Relaxed structures: Cd2Mg3ZnTe6

In Cd2Mg3ZnTe6, every Te atom was replaced by O, S or Se. Each began in the structure of Cd2Mg3ZnTe6, and the atoms and the lattice relaxed within its symmetry.

Cd2Mg3ZnTe6 (P1), relaxed in r2SCAN0 (our DFT code):
12
Lattice="2.2692 -6.8026 3.202 -2.2701 -6.8038 -3.204 4.541 -0.0006 -6.4071" pbc="T T T"
Mg 2.275 -9.072 -6.412
Zn 2.267 -4.532 -6.402
Te 2.268 -6.722 -4.887
Te 2.268 -2.378 -4.83
Te 2.348 -11.314 -4.737
Cd 0 -6.762 -3.202
Cd 4.54 -6.81 -3.192
Te 0.002 -9.085 -1.6
Te -0.078 -4.508 -1.513
Mg 2.266 -9.112 -0.01
Mg 2.273 -4.53 -0.011
Te 2.271 -6.817 1.545

Cd2Mg3ZnTe6 (P1), relaxed in HSE06 (our DFT code):
12
Lattice="2.2798 -6.8331 3.217 -2.2804 -6.834 -3.2184 4.5614 -0.0004 -6.4362" pbc="T T T"
Mg 2.285 -9.114 -6.441
Zn 2.277 -4.551 -6.431
Te 2.278 -6.756 -4.91
Te 2.355 -11.362 -4.759
Te 2.279 -2.385 -4.849
Cd 0 -6.795 -3.216
Cd 4.56 -6.839 -3.208
Te 0.003 -9.127 -1.604
Te -0.075 -4.527 -1.522
Mg 2.277 -9.152 -0.009
Mg 2.283 -4.55 -0.01
Te 2.281 -6.847 1.552

Cd2Mg3ZnTe6 (P1), relaxed in vdW-DF-cx (SIESTA):
12
Lattice="2.2847 -6.8481 3.222 -2.2861 -6.8495 -3.2239 4.5666 -0.0004 -6.4429" pbc="T T T"
Mg 2.281 -9.126 -6.445
Zn 2.276 -4.559 -6.438
Te 2.28 -6.761 -4.902
Te 2.281 -2.38 -4.868
Te 2.363 -11.396 -4.771
Cd 0.003 -6.813 -3.217
Cd 4.566 -6.849 -3.213
Te -0.001 -9.142 -1.615
Te -0.081 -4.55 -1.528
Mg 2.28 -9.176 -0.012
Mg 2.287 -4.569 -0.012
Te 2.29 -6.867 1.572

Cd2Mg3ZnO6 (P1), relaxed in PBEsol (our DFT code):
12
Lattice="1.6549 -5.0175 2.37 -1.655 -5.0155 -2.3657 3.3098 0.0021 -4.7357" pbc="T T T"
Mg 1.663 -6.712 -4.745
Zn 1.654 -3.303 -4.743
O 1.653 -5.009 -3.76
O 1.648 -8.216 -3.462
O 1.653 -1.798 -3.456
Cd -0.003 -5.02 -2.327
Cd 3.313 -5.012 -2.332
O 0.001 -6.828 -1.092
O 0.007 -3.213 -1.092
Mg 1.647 -6.726 -0.002
Mg 1.657 -3.323 0.009
O 1.657 -5.026 0.981

Cd2Mg3ZnO6 (P1), relaxed in r2SCAN (our DFT code):
12
Lattice="1.6532 -5.0205 2.3731 -1.6532 -5.0187 -2.3692 3.3064 0.0018 -4.7424" pbc="T T T"
Mg 1.66 -6.722 -4.75
Zn 1.652 -3.307 -4.748
O 1.651 -5.021 -3.775
O 1.642 -8.216 -3.465
O 1.652 -1.804 -3.454
Cd -0.004 -5.021 -2.331
Cd 3.31 -5.018 -2.337
O 0.001 -6.838 -1.088
O 0.012 -3.204 -1.092
Mg 1.646 -6.729 0
Mg 1.655 -3.32 0.01
O 1.655 -5.026 0.968

Cd2Mg3ZnO6 (P1), relaxed in r2SCAN0 (our DFT code):
12
Lattice="1.6456 -4.9916 2.3567 -1.6456 -4.9901 -2.3536 3.2914 0.0015 -4.7105" pbc="T T T"
Mg 1.651 -6.685 -4.716
Zn 1.644 -3.29 -4.714
O 1.644 -4.995 -3.743
O 1.634 -8.175 -3.444
O 1.645 -1.789 -3.432
Cd -0.004 -4.993 -2.319
Cd 3.295 -4.989 -2.324
O 0.001 -6.794 -1.083
O 0.012 -3.19 -1.088
Mg 1.64 -6.689 0
Mg 1.647 -3.299 0.009
O 1.647 -4.995 0.965

Cd2Mg3ZnO6 (P1), relaxed in HSE06 (our DFT code):
12
Lattice="1.6581 -5.023 2.3713 -1.6581 -5.0213 -2.3677 3.3165 0.0017 -4.7392" pbc="T T T"
Mg 1.665 -6.725 -4.745
Zn 1.657 -3.309 -4.743
O 1.657 -5.026 -3.761
O 1.645 -8.227 -3.466
O 1.657 -1.796 -3.452
Cd -0.004 -5.026 -2.335
Cd 3.321 -5.019 -2.34
O 0.001 -6.836 -1.09
O 0.014 -3.213 -1.097
Mg 1.652 -6.731 0
Mg 1.66 -3.321 0.009
O 1.659 -5.027 0.975

Cd2Mg3ZnS6 (P1), relaxed in r2SCAN0 (our DFT code):
12
Lattice="2.0048 -6.017 2.833 -2.0061 -6.0182 -2.8345 4.0112 -0.0003 -5.6677" pbc="T T T"
Mg 2.011 -8.033 -5.675
Zn 2.003 -3.996 -5.666
S 2.004 -5.959 -4.372
S 2.06 -9.97 -4.174
S 2.003 -2.123 -4.238
Cd -0.001 -5.99 -2.825
Cd 4.012 -6.022 -2.819
S 0.001 -8.073 -1.389
S -0.056 -3.954 -1.325
Mg 1.998 -8.065 -0.008
Mg 2.007 -3.999 -0.005
S 2.006 -6.03 1.315

Cd2Mg3ZnS6 (P1), relaxed in HSE06 (our DFT code):
12
Lattice="2.0136 -6.041 2.8445 -2.0148 -6.0418 -2.8454 4.0286 0 -5.69" pbc="T T T"
Mg 2.02 -8.065 -5.697
Zn 2.012 -4.01 -5.688
S 2.012 -5.984 -4.387
S 2.012 -2.127 -4.252
S 2.066 -10.009 -4.192
Cd -0.001 -6.016 -2.837
Cd 4.029 -6.044 -2.832
S 0.001 -8.106 -1.392
S -0.053 -3.971 -1.333
Mg 2.007 -8.097 -0.007
Mg 2.016 -4.015 -0.004
S 2.015 -6.054 1.321

Cd2Mg3ZnSe6 (P1), relaxed in PBEsol (our DFT code):
12
Lattice="2.1 -6.2923 2.9596 -2.1019 -6.2935 -2.9608 4.2023 0.0001 -5.9207" pbc="T T T"
Mg 2.107 -8.393 -5.928
Zn 2.097 -4.184 -5.916
Se 2.1 -6.214 -4.539
Se 2.099 -2.213 -4.45
Se 2.174 -10.447 -4.364
Cd -0.001 -6.256 -2.956
Cd 4.202 -6.296 -2.945
Se 0.001 -8.42 -1.469
Se -0.075 -4.156 -1.384
Mg 2.093 -8.437 -0.012
Mg 2.104 -4.189 -0.011
Se 2.101 -6.31 1.403

Cd2Mg3ZnSe6 (P1), relaxed in r2SCAN (our DFT code):
12
Lattice="2.1076 -6.3219 2.9761 -2.109 -6.3234 -2.9783 4.2167 -0.0005 -5.9545" pbc="T T T"
Mg 2.115 -8.438 -5.964
Zn 2.104 -4.202 -5.952
Se 2.106 -6.255 -4.581
Se 2.106 -2.228 -4.462
Se 2.172 -10.485 -4.389
Cd -0.001 -6.289 -2.97
Cd 4.217 -6.327 -2.962
Se 0.001 -8.472 -1.468
Se -0.065 -4.164 -1.393
Mg 2.1 -8.475 -0.01
Mg 2.111 -4.205 -0.007
Se 2.109 -6.338 1.396

Cd2Mg3ZnSe6 (P1), relaxed in r2SCAN0 (our DFT code):
12
Lattice="2.1014 -6.3028 2.9674 -2.1025 -6.3041 -2.9691 4.2047 -0.0005 -5.9371" pbc="T T T"
Mg 2.109 -8.412 -5.945
Zn 2.099 -4.19 -5.934
Se 2.1 -6.239 -4.562
Se 2.163 -10.456 -4.379
Se 2.1 -2.215 -4.449
Cd -0.001 -6.272 -2.962
Cd 4.205 -6.308 -2.955
Se 0.002 -8.444 -1.463
Se -0.061 -4.153 -1.393
Mg 2.095 -8.447 -0.009
Mg 2.104 -4.192 -0.006
Se 2.103 -6.317 1.394

Cd2Mg3ZnSe6 (P1), relaxed in HSE06 (our DFT code):
12
Lattice="2.1127 -6.3349 2.9829 -2.1138 -6.3359 -2.984 4.2272 -0.0001 -5.9674" pbc="T T T"
Mg 2.12 -8.455 -5.975
Zn 2.11 -4.209 -5.964
Se 2.112 -6.273 -4.584
Se 2.111 -2.222 -4.47
Se 2.171 -10.508 -4.402
Cd -0.001 -6.306 -2.978
Cd 4.228 -6.338 -2.971
Se 0.002 -8.488 -1.469
Se -0.059 -4.175 -1.403
Mg 2.106 -8.489 -0.009
Mg 2.116 -4.213 -0.006
Se 2.114 -6.349 1.402

Cd2Mg3ZnSe6 (P1), relaxed in vdW-DF-cx (SIESTA):
12
Lattice="2.1212 -6.3604 2.9939 -2.1231 -6.3616 -2.9952 4.2427 0 -5.9881" pbc="T T T"
Mg 2.124 -8.479 -5.994
Zn 2.117 -4.227 -5.986
Se 2.12 -6.29 -4.586
Se 2.12 -2.224 -4.495
Se 2.183 -10.554 -4.421
Cd 4.245 -6.36 -2.979
Cd -0.002 -6.332 -2.987
Se -0.002 -8.517 -1.482
Se -0.063 -4.201 -1.41
Mg 2.114 -8.528 -0.014
Mg 2.123 -4.238 -0.007
Se 2.123 -6.381 1.419
